Crystal record: Mg3Be3Se5Te (P3m1)

Mg3Be3Se5Te was derived from Cd3Hg3Se5Te (P3m1; itself made from CdSe by substitution) by replacing Cd by Mg, then replacing Hg by Be.

Method
PBEsol: plane-wave DFT (VASP), gave the structure
HSE06: hybrid DFT (VASP), relaxed for itself
PET-OMat-S+D3(BJ): machine-learned potential, relaxed for itself

Computing times, on virtual CPUs of a shared Intel Xeon server
Method | k-points | One run
PBEsol (VASP) | 7×7×1 | 47 s on 1 CPU
r2SCAN (VASP) | 7×7×1 | 3 min on 1 CPU
TM (VASP) | 7×7×1 | 2 min on 2 CPUs
HSE06 (VASP) | 4×4×1 | 2.1 min on 4 CPUs
PET-OMat-S+D3(BJ) | n/a | under 1 s on 1 CPU
One run is the wall time to compute the 12-atom cell from scratch, at fixed geometry with those k-points, plus any analysis of its bands, orbitals and charges, which differs between methods. Semilocal runs correct the energies, forces and stresses of HSE06 (VASP) for a coarse k-mesh, and a single run's time leaves them out.

Spin-orbit coupling is left out of the properties listed below, though the crystal holds Te. The HSE06 k-mesh is coarse, which can put its gap about 0.1 eV off.

Properties
Property | PBEsol | HSE06 | PET-OMat-S+D3(BJ)
Band gap (eV) | 2.01 | 2.90 | n/a
Formation energy (eV/atom) | −0.855 | −1.026 | −0.846
Volume per atom (Å³) | 22.29 | 22.43 | 22.01
Mean static permittivity | 8.2 | n/a | n/a
Bulk modulus (GPa) | 56 | n/a | 57

In PBEsol the gap is direct; the valence edge is mainly Te p; the conduction edge is mainly Se s and Be s. The hybrid B1WC in the program VASP has no result, as it failed a test of convergence.

Stability
At 0 K, PBEsol finds no imaginary vibration at the zone centre.

Structure
The crystal is trigonal (P3m1). Its primitive cell in POSCAR format:
Mg3Be3Se5Te
1.0
3.9488 0 0
-1.9744 3.4197 0
0 0 19.806
Se Mg Te Be
5 3 1 3
Direct
0.3333 0.6667 0.0619
0.6667 0.3333 0.2064
0 0 0.3886
0.3333 0.6667 0.533
0 0 0.881
0 0 0.0097
0.6667 0.3333 0.3362
0.6667 0.3333 0.8278
0.6667 0.3333 0.6875
0.3333 0.6667 0.1733
0 0 0.5
0.3333 0.6667 0.6446